Relaxed structures: GaN

A uniaxial stress strained GaN along [1-100]. Positive strain is tensile. The atoms and the rest of the lattice relaxed, so that the only stress is the imposed one.

GaN (P63mc), relaxed in SOGGA11 (VASP):
{"group": "P6_3mc", "cell": {"a": 3.186, "c": 5.184}, "sites": [["Ga", "2b", "1/3", "2/3", 0.9996], ["N", "2b", "1/3", "2/3", 0.3772]]}

GaN (P63mc), -2.4% uniaxial strain along [1-100], relaxed in SOGGA11 (VASP):
{"group": "Cmc2_1", "cell": {"a": 3.216, "b": 5.386, "c": 5.204}, "sites": [["Ga", "4a", 0, 0.3322, 0.9993], ["N", "4a", 0, 0.3296, 0.6239]]}

GaN (P63mc), -1.2% uniaxial strain along [1-100], relaxed in SOGGA11 (VASP):
{"group": "Cmc2_1", "cell": {"a": 3.201, "b": 5.452, "c": 5.194}, "sites": [["Ga", "4a", 0, 0.3327, 0.9999], ["N", "4a", 0, 0.3316, 0.6233]]}

GaN (P63mc), +1.2% uniaxial strain along [1-100], relaxed in SOGGA11 (VASP):
{"group": "Cmc2_1", "cell": {"a": 3.172, "b": 5.584, "c": 5.173}, "sites": [["Ga", "4a", 0, 0.334, 0.501], ["N", "4a", 0, 0.3348, 0.1222]]}

GaN (P63mc), +2.4% uniaxial strain along [1-100], relaxed in SOGGA11 (VASP):
{"group": "Cmc2_1", "cell": {"a": 3.16, "b": 5.65, "c": 5.16}, "sites": [["Ga", "4a", 0, 0.3347, 0.5016], ["N", "4a", 0, 0.3362, 0.1216]]}

GaN (P63mc), +2.4% uniaxial strain along [1-100], other dimensions held, relaxed in SOGGA11 (VASP):
{"group": "Cmc2_1", "cell": {"a": 3.186, "b": 5.65, "c": 5.184}, "sites": [["Ga", "4a", 0, 0.3343, 0.5014], ["N", "4a", 0, 0.3354, 0.1218]]}
